Relaxed structures: CuAsS

In CuAsS, one As atom in 8 was replaced by Al or Sb. All runs used one cell of 24 atoms, in which the atoms and the lattice relaxed.

Al substituting for As in CuAsS (Pnma), 1 in 8, relaxed in PBE (VASP):
24
Lattice="-0.0674 3.8786 5.4041 -0.0674 -3.8786 5.4041 11.3843 0 -0.142" pbc="T T T"
S 7.598 0.974 1.701
As 11.216 1.003 1.824
Cu 3.66 0.951 2.259
Cu 7.66 -0.97 2.941
As 0.114 -0.97 3.491
S 3.705 -0.97 3.547
S 9.439 -0.97 4.394
As 5.796 -0.97 4.492
As 5.775 2.909 4.468
S 9.417 2.909 4.451
Cu 1.95 -0.97 5.052
Cu 2.048 2.909 5.106
Cu 9.326 -2.902 5.651
Cu 9.326 0.963 5.651
As 5.46 -2.909 6.124
As 5.46 0.969 6.124
S 1.784 -2.916 6.232
S 1.784 0.977 6.232
S 7.531 0.965 7.105
As 11.149 0.937 7.229
Cu 3.593 0.988 7.663
Cu 7.6 -0.97 8.35
S 3.611 -0.97 8.907
Al -0.009 -0.97 9.001

Sb substituting for As in CuAsS (Pnma), 1 in 8, relaxed in PBE (VASP):
24
Lattice="0.0068 3.8575 5.5009 0.0068 -3.8575 5.5009 11.5104 0 0.0143" pbc="T T T"
S 7.674 0.965 1.821
As 11.351 0.897 1.866
Cu 3.753 0.967 2.423
Cu 7.775 -0.964 3.104
As 0.156 -0.964 3.554
S 3.835 -0.964 3.697
S 9.575 -0.964 4.556
S 9.427 2.893 4.6
As 5.919 -0.964 4.681
As 5.929 2.893 4.68
Cu 2.027 -0.964 5.131
Cu 2.192 2.893 5.275
Cu 9.458 -2.88 5.851
Cu 9.458 0.951 5.851
As 5.603 -2.894 6.337
As 5.603 0.965 6.337
S 1.982 -2.871 6.455
S 1.982 0.942 6.455
S 7.681 0.964 7.322
As 11.358 1.032 7.367
Cu 3.76 0.962 7.924
Cu 7.735 -0.964 8.566
Sb 0.194 -0.964 9.134
S 3.862 -0.964 9.207
